Relaxed structures: BaCaCuZn4Ge3

Biaxial strain was applied to BaCaCuZn4Ge3 in the (001) plane. Positive strain is tensile. Indices refer to the conventional cell of the ordered crystal (P-4m2). The atoms and the rest of the lattice relaxed, so that the only stress is the imposed one.

BaCaCuZn4Ge3 (P-4m2), relaxed in r2SCAN:
{"group": "P-4m2", "cell": {"a": 4.275, "c": 21.593}, "sites": [["Ba", "2g", 0, 0.5, 0.871], ["Ca", "2g", 0, 0.5, 0.3777], ["Cu", "2e", 0, 0, 0.2592], ["Ge", "2f", 0.5, 0.5, 0.2577], ["Ge", "2g", 0, 0.5, 0.0679], ["Ge", "2g", 0, 0.5, 0.5676], ["Zn", "1a", 0, 0, 0], ["Zn", "1b", 0.5, 0.5, 0], ["Zn", "1c", 0.5, 0.5, 0.5], ["Zn", "1d", 0, 0, 0.5], ["Zn", "2g", 0, 0.5, 0.1946], ["Zn", "2g", 0, 0.5, 0.6809]]}

BaCaCuZn4Ge3 (P-4m2), relaxed in PBEsol:
{"group": "P-4m2", "cell": {"a": 4.245, "c": 21.317}, "sites": [["Ba", "2g", 0, 0.5, 0.8714], ["Ca", "2g", 0, 0.5, 0.3772], ["Cu", "2e", 0, 0, 0.2578], ["Ge", "2f", 0.5, 0.5, 0.2565], ["Ge", "2g", 0, 0.5, 0.0683], ["Ge", "2g", 0, 0.5, 0.568], ["Zn", "1a", 0, 0, 0], ["Zn", "1b", 0.5, 0.5, 0], ["Zn", "1c", 0.5, 0.5, 0.5], ["Zn", "1d", 0, 0, 0.5], ["Zn", "2g", 0, 0.5, 0.1927], ["Zn", "2g", 0, 0.5, 0.6818]]}

BaCaCuZn4Ge3 (P-4m2), relaxed in HSE06:
{"group": "P-4m2", "cell": {"a": 4.307, "c": 21.775}, "sites": [["Ba", "2g", 0, 0.5, 0.8725], ["Ca", "2g", 0, 0.5, 0.377], ["Cu", "2e", 0, 0, 0.2579], ["Ge", "2f", 0.5, 0.5, 0.2561], ["Ge", "2g", 0, 0.5, 0.0684], ["Ge", "2g", 0, 0.5, 0.5683], ["Zn", "1a", 0, 0, 0], ["Zn", "1b", 0.5, 0.5, 0], ["Zn", "1c", 0.5, 0.5, 0.5], ["Zn", "1d", 0, 0, 0.5], ["Zn", "2g", 0, 0.5, 0.192], ["Zn", "2g", 0, 0.5, 0.6815]]}

BaCaCuZn4Ge3 (P-4m2), relaxed in HSEsol:
{"group": "P-4m2", "cell": {"a": 4.247, "c": 21.52}, "sites": [["Ba", "2g", 0, 0.5, 0.8722], ["Ca", "2g", 0, 0.5, 0.3771], ["Cu", "2e", 0, 0, 0.2577], ["Ge", "2f", 0.5, 0.5, 0.2561], ["Ge", "2g", 0, 0.5, 0.0684], ["Ge", "2g", 0, 0.5, 0.5683], ["Zn", "1a", 0, 0, 0], ["Zn", "1b", 0.5, 0.5, 0], ["Zn", "1c", 0.5, 0.5, 0.5], ["Zn", "1d", 0, 0, 0.5], ["Zn", "2g", 0, 0.5, 0.1919], ["Zn", "2g", 0, 0.5, 0.6816]]}

BaCaCuZn4Ge3 (P-4m2), -3% biaxial strain in the (001) plane, relaxed in r2SCAN:
{"group": "P-4m2", "cell": {"a": 4.147, "c": 22.184}, "sites": [["Ba", "2g", 0, 0.5, 0.8705], ["Ca", "2g", 0, 0.5, 0.3793], ["Cu", "2e", 0, 0, 0.2607], ["Ge", "2f", 0.5, 0.5, 0.2594], ["Ge", "2g", 0, 0.5, 0.0676], ["Ge", "2g", 0, 0.5, 0.5677], ["Zn", "1a", 0, 0, 0], ["Zn", "1b", 0.5, 0.5, 0], ["Zn", "1c", 0.5, 0.5, 0.5], ["Zn", "1d", 0, 0, 0.5], ["Zn", "2g", 0, 0.5, 0.1961], ["Zn", "2g", 0, 0.5, 0.6781]]}

BaCaCuZn4Ge3 (P-4m2), -3% biaxial strain in the (001) plane, relaxed in PBEsol:
{"group": "P-4m2", "cell": {"a": 4.117, "c": 21.925}, "sites": [["Ba", "2g", 0, 0.5, 0.8711], ["Ca", "2g", 0, 0.5, 0.3786], ["Cu", "2e", 0, 0, 0.2589], ["Ge", "2f", 0.5, 0.5, 0.2577], ["Ge", "2g", 0, 0.5, 0.0684], ["Ge", "2g", 0, 0.5, 0.5683], ["Zn", "1a", 0, 0, 0], ["Zn", "1b", 0.5, 0.5, 0], ["Zn", "1c", 0.5, 0.5, 0.5], ["Zn", "1d", 0, 0, 0.5], ["Zn", "2g", 0, 0.5, 0.1931], ["Zn", "2g", 0, 0.5, 0.6791]]}

BaCaCuZn4Ge3 (P-4m2), -3% biaxial strain in the (001) plane, relaxed in HSE06:
{"group": "P-4m2", "cell": {"a": 4.178, "c": 22.294}, "sites": [["Ba", "2g", 0, 0.5, 0.8721], ["Ca", "2g", 0, 0.5, 0.3787], ["Cu", "2e", 0, 0, 0.2589], ["Ge", "2f", 0.5, 0.5, 0.2574], ["Ge", "2g", 0, 0.5, 0.0683], ["Ge", "2g", 0, 0.5, 0.5683], ["Zn", "1a", 0, 0, 0], ["Zn", "1b", 0.5, 0.5, 0], ["Zn", "1c", 0.5, 0.5, 0.5], ["Zn", "1d", 0, 0, 0.5], ["Zn", "2g", 0, 0.5, 0.1927], ["Zn", "2g", 0, 0.5, 0.6791]]}

BaCaCuZn4Ge3 (P-4m2), -1.5% biaxial strain in the (001) plane, relaxed in r2SCAN:
{"group": "P-4m2", "cell": {"a": 4.211, "c": 21.895}, "sites": [["Ba", "2g", 0, 0.5, 0.8708], ["Ca", "2g", 0, 0.5, 0.3784], ["Cu", "2e", 0, 0, 0.2598], ["Ge", "2f", 0.5, 0.5, 0.2584], ["Ge", "2g", 0, 0.5, 0.0679], ["Ge", "2g", 0, 0.5, 0.5677], ["Zn", "1a", 0, 0, 0], ["Zn", "1b", 0.5, 0.5, 0], ["Zn", "1c", 0.5, 0.5, 0.5], ["Zn", "1d", 0, 0, 0.5], ["Zn", "2g", 0, 0.5, 0.1952], ["Zn", "2g", 0, 0.5, 0.6795]]}

BaCaCuZn4Ge3 (P-4m2), -1.5% biaxial strain in the (001) plane, relaxed in PBEsol:
{"group": "P-4m2", "cell": {"a": 4.181, "c": 21.643}, "sites": [["Ba", "2g", 0, 0.5, 0.8713], ["Ca", "2g", 0, 0.5, 0.3779], ["Cu", "2e", 0, 0, 0.2582], ["Ge", "2f", 0.5, 0.5, 0.257], ["Ge", "2g", 0, 0.5, 0.0684], ["Ge", "2g", 0, 0.5, 0.5682], ["Zn", "1a", 0, 0, 0], ["Zn", "1b", 0.5, 0.5, 0], ["Zn", "1c", 0.5, 0.5, 0.5], ["Zn", "1d", 0, 0, 0.5], ["Zn", "2g", 0, 0.5, 0.1926], ["Zn", "2g", 0, 0.5, 0.6804]]}

BaCaCuZn4Ge3 (P-4m2), -1.5% biaxial strain in the (001) plane, relaxed in HSE06:
{"group": "P-4m2", "cell": {"a": 4.243, "c": 22.037}, "sites": [["Ba", "2g", 0, 0.5, 0.8722], ["Ca", "2g", 0, 0.5, 0.3778], ["Cu", "2e", 0, 0, 0.2583], ["Ge", "2f", 0.5, 0.5, 0.2567], ["Ge", "2g", 0, 0.5, 0.0684], ["Ge", "2g", 0, 0.5, 0.5683], ["Zn", "1a", 0, 0, 0], ["Zn", "1b", 0.5, 0.5, 0], ["Zn", "1c", 0.5, 0.5, 0.5], ["Zn", "1d", 0, 0, 0.5], ["Zn", "2g", 0, 0.5, 0.1923], ["Zn", "2g", 0, 0.5, 0.6803]]}

BaCaCuZn4Ge3 (P-4m2), +1.5% biaxial strain in the (001) plane, relaxed in r2SCAN:
{"group": "P-4m2", "cell": {"a": 4.34, "c": 21.252}, "sites": [["Ba", "2g", 0, 0.5, 0.8713], ["Ca", "2g", 0, 0.5, 0.3772], ["Cu", "2e", 0, 0, 0.2589], ["Ge", "2f", 0.5, 0.5, 0.2571], ["Ge", "2g", 0, 0.5, 0.0679], ["Ge", "2g", 0, 0.5, 0.5673], ["Zn", "1a", 0, 0, 0], ["Zn", "1b", 0.5, 0.5, 0], ["Zn", "1c", 0.5, 0.5, 0.5], ["Zn", "1d", 0, 0, 0.5], ["Zn", "2g", 0, 0.5, 0.1944], ["Zn", "2g", 0, 0.5, 0.6823]]}

BaCaCuZn4Ge3 (P-4m2), +1.5% biaxial strain in the (001) plane, relaxed in PBEsol:
{"group": "P-4m2", "cell": {"a": 4.308, "c": 21.015}, "sites": [["Ba", "2g", 0, 0.5, 0.8717], ["Ca", "2g", 0, 0.5, 0.3769], ["Cu", "2e", 0, 0, 0.2577], ["Ge", "2f", 0.5, 0.5, 0.2561], ["Ge", "2g", 0, 0.5, 0.0681], ["Ge", "2g", 0, 0.5, 0.5676], ["Zn", "1a", 0, 0, 0], ["Zn", "1b", 0.5, 0.5, 0], ["Zn", "1c", 0.5, 0.5, 0.5], ["Zn", "1d", 0, 0, 0.5], ["Zn", "2g", 0, 0.5, 0.1929], ["Zn", "2g", 0, 0.5, 0.683]]}

BaCaCuZn4Ge3 (P-4m2), +1.5% biaxial strain in the (001) plane, relaxed in HSE06:
{"group": "P-4m2", "cell": {"a": 4.372, "c": 21.443}, "sites": [["Ba", "2g", 0, 0.5, 0.8727], ["Ca", "2g", 0, 0.5, 0.3767], ["Cu", "2e", 0, 0, 0.2577], ["Ge", "2f", 0.5, 0.5, 0.2557], ["Ge", "2g", 0, 0.5, 0.0683], ["Ge", "2g", 0, 0.5, 0.568], ["Zn", "1a", 0, 0, 0], ["Zn", "1b", 0.5, 0.5, 0], ["Zn", "1c", 0.5, 0.5, 0.5], ["Zn", "1d", 0, 0, 0.5], ["Zn", "2g", 0, 0.5, 0.1921], ["Zn", "2g", 0, 0.5, 0.6828]]}

BaCaCuZn4Ge3 (P-4m2), +3% biaxial strain in the (001) plane, relaxed in r2SCAN:
{"group": "P-4m2", "cell": {"a": 4.404, "c": 20.948}, "sites": [["Ba", "2g", 0, 0.5, 0.8715], ["Ca", "2g", 0, 0.5, 0.377], ["Cu", "2e", 0, 0, 0.259], ["Ge", "2f", 0.5, 0.5, 0.2566], ["Ge", "2g", 0, 0.5, 0.0678], ["Ge", "2g", 0, 0.5, 0.567], ["Zn", "1a", 0, 0, 0], ["Zn", "1b", 0.5, 0.5, 0], ["Zn", "1c", 0.5, 0.5, 0.5], ["Zn", "1d", 0, 0, 0.5], ["Zn", "2g", 0, 0.5, 0.1945], ["Zn", "2g", 0, 0.5, 0.6835]]}

BaCaCuZn4Ge3 (P-4m2), +3% biaxial strain in the (001) plane, relaxed in PBEsol:
{"group": "P-4m2", "cell": {"a": 4.372, "c": 20.717}, "sites": [["Ba", "2g", 0, 0.5, 0.8717], ["Ca", "2g", 0, 0.5, 0.3767], ["Cu", "2e", 0, 0, 0.2578], ["Ge", "2f", 0.5, 0.5, 0.2558], ["Ge", "2g", 0, 0.5, 0.068], ["Ge", "2g", 0, 0.5, 0.5671], ["Zn", "1a", 0, 0, 0], ["Zn", "1b", 0.5, 0.5, 0], ["Zn", "1c", 0.5, 0.5, 0.5], ["Zn", "1d", 0, 0, 0.5], ["Zn", "2g", 0, 0.5, 0.1932], ["Zn", "2g", 0, 0.5, 0.6842]]}

BaCaCuZn4Ge3 (P-4m2), +3% biaxial strain in the (001) plane, relaxed in HSE06:
{"group": "P-4m2", "cell": {"a": 4.437, "c": 21.115}, "sites": [["Ba", "2g", 0, 0.5, 0.8726], ["Ca", "2g", 0, 0.5, 0.3766], ["Cu", "2e", 0, 0, 0.2579], ["Ge", "2f", 0.5, 0.5, 0.2554], ["Ge", "2g", 0, 0.5, 0.0681], ["Ge", "2g", 0, 0.5, 0.5676], ["Zn", "1a", 0, 0, 0], ["Zn", "1b", 0.5, 0.5, 0], ["Zn", "1c", 0.5, 0.5, 0.5], ["Zn", "1d", 0, 0, 0.5], ["Zn", "2g", 0, 0.5, 0.1927], ["Zn", "2g", 0, 0.5, 0.6841]]}

BaCaCuZn4Ge3 (P-4m2), +3% biaxial strain in the (001) plane, relaxed in HSEsol:
{"group": "P-4m2", "cell": {"a": 4.374, "c": 20.869}, "sites": [["Ba", "2g", 0, 0.5, 0.8726], ["Ca", "2g", 0, 0.5, 0.3767], ["Cu", "2e", 0, 0, 0.2575], ["Ge", "2f", 0.5, 0.5, 0.2551], ["Ge", "2g", 0, 0.5, 0.068], ["Ge", "2g", 0, 0.5, 0.5677], ["Zn", "1a", 0, 0, 0], ["Zn", "1b", 0.5, 0.5, 0], ["Zn", "1c", 0.5, 0.5, 0.5], ["Zn", "1d", 0, 0, 0.5], ["Zn", "2g", 0, 0.5, 0.1924], ["Zn", "2g", 0, 0.5, 0.6842]]}

BaCaCuZn4Ge3 (P-4m2), +3% biaxial strain in the (001) plane, other dimensions held, relaxed in r2SCAN:
{"group": "P-4m2", "cell": {"a": 4.404, "c": 21.589}, "sites": [["Ba", "2g", 0, 0.5, 0.8713], ["Ca", "2g", 0, 0.5, 0.3772], ["Cu", "2e", 0, 0, 0.2596], ["Ge", "2f", 0.5, 0.5, 0.2576], ["Ge", "2g", 0, 0.5, 0.0676], ["Ge", "2g", 0, 0.5, 0.5671], ["Zn", "1a", 0, 0, 0], ["Zn", "1b", 0.5, 0.5, 0], ["Zn", "1c", 0.5, 0.5, 0.5], ["Zn", "1d", 0, 0, 0.5], ["Zn", "2g", 0, 0.5, 0.196], ["Zn", "2g", 0, 0.5, 0.6822]]}

BaCaCuZn4Ge3 (P-4m2), +3% biaxial strain in the (001) plane, other dimensions held, relaxed in PBEsol:
{"group": "P-4m2", "cell": {"a": 4.372, "c": 21.317}, "sites": [["Ba", "2g", 0, 0.5, 0.8717], ["Ca", "2g", 0, 0.5, 0.3767], ["Cu", "2e", 0, 0, 0.2581], ["Ge", "2f", 0.5, 0.5, 0.2563], ["Ge", "2g", 0, 0.5, 0.0679], ["Ge", "2g", 0, 0.5, 0.5674], ["Zn", "1a", 0, 0, 0], ["Zn", "1b", 0.5, 0.5, 0], ["Zn", "1c", 0.5, 0.5, 0.5], ["Zn", "1d", 0, 0, 0.5], ["Zn", "2g", 0, 0.5, 0.1938], ["Zn", "2g", 0, 0.5, 0.6831]]}

BaCaCuZn4Ge3 (P-4m2), +3% biaxial strain in the (001) plane, other dimensions held, relaxed in HSE06:
{"group": "P-4m2", "cell": {"a": 4.437, "c": 21.772}, "sites": [["Ba", "2g", 0, 0.5, 0.8728], ["Ca", "2g", 0, 0.5, 0.3768], ["Cu", "2e", 0, 0, 0.2582], ["Ge", "2f", 0.5, 0.5, 0.256], ["Ge", "2g", 0, 0.5, 0.0681], ["Ge", "2g", 0, 0.5, 0.5678], ["Zn", "1a", 0, 0, 0], ["Zn", "1b", 0.5, 0.5, 0], ["Zn", "1c", 0.5, 0.5, 0.5], ["Zn", "1d", 0, 0, 0.5], ["Zn", "2g", 0, 0.5, 0.1931], ["Zn", "2g", 0, 0.5, 0.6828]]}
